Relaxed structures: Pt4Ni2Ge3

A uniaxial stress strained Pt4Ni2Ge3 along [001]. Positive strain is tensile. Indices refer to the conventional cell of the ordered crystal (Amm2). On the hexagonal axes of the simpler crystal in which Ni and Pt aren't told apart, [001] is of the type <11-20>. The atoms and the rest of the lattice relaxed, so that the only stress is the imposed one.

Pt4Ni2Ge3 (Amm2), -1% uniaxial strain along [001], relaxed in PBEsol (GPAW):
{"group": "Amm2", "cell": {"a": 3.297, "b": 11.73, "c": 6.652}, "sites": [["Ge", "2b", 0.5, 0, 0.9996], ["Ge", "4d", 0, 0.1647, 0.4988], ["Ni", "4e", 0.5, 0.1887, 0.1913], ["Pt", "2a", 0, 0, 0.2724], ["Pt", "2b", 0.5, 0, 0.6206], ["Pt", "4d", 0, 0.148, 0.8636]]}

Pt4Ni2Ge3 (Amm2), -0.5% uniaxial strain along [001], relaxed in PBEsol (GPAW):
{"group": "Amm2", "cell": {"a": 3.276, "b": 11.74, "c": 6.685}, "sites": [["Ge", "2b", 0.5, 0, 0.9997], ["Ge", "4d", 0, 0.1645, 0.4992], ["Ni", "4e", 0.5, 0.1881, 0.1906], ["Pt", "2a", 0, 0, 0.2733], ["Pt", "2b", 0.5, 0, 0.6216], ["Pt", "4d", 0, 0.1487, 0.8629]]}

Pt4Ni2Ge3 (Amm2), +0.5% uniaxial strain along [001], relaxed in PBEsol (GPAW):
{"group": "Amm2", "cell": {"a": 3.242, "b": 11.743, "c": 6.753}, "sites": [["Ge", "2b", 0.5, 0, 0.0002], ["Ge", "4d", 0, 0.1644, 0.5004], ["Ni", "4e", 0.5, 0.1875, 0.1884], ["Pt", "2a", 0, 0, 0.2754], ["Pt", "2b", 0.5, 0, 0.6233], ["Pt", "4d", 0, 0.1498, 0.8618]]}

Pt4Ni2Ge3 (Amm2), +1% uniaxial strain along [001], relaxed in PBEsol (GPAW) (doubtful):
{"group": "Amm2", "cell": {"a": 3.229, "b": 11.734, "c": 6.786}, "sites": [["Ge", "2b", 0.5, 0, 0.9993], ["Ge", "4d", 0, 0.1644, 0.499], ["Ni", "4e", 0.5, 0.1874, 0.813], ["Pt", "2a", 0, 0, 0.7235], ["Pt", "2b", 0.5, 0, 0.376], ["Pt", "4d", 0, 0.1501, 0.1386]]}

Pt4Ni2Ge3 (Amm2), +1% uniaxial strain along [001], other dimensions held, relaxed in PBEsol (GPAW) (doubtful):
{"group": "Amm2", "cell": {"a": 3.257, "b": 11.75, "c": 6.786}, "sites": [["Ge", "2b", 0.5, 0, 0.9993], ["Ge", "4d", 0, 0.1643, 0.499], ["Ni", "4e", 0.5, 0.1875, 0.8128], ["Pt", "2a", 0, 0, 0.7241], ["Pt", "2b", 0.5, 0, 0.3763], ["Pt", "4d", 0, 0.1499, 0.1383]]}
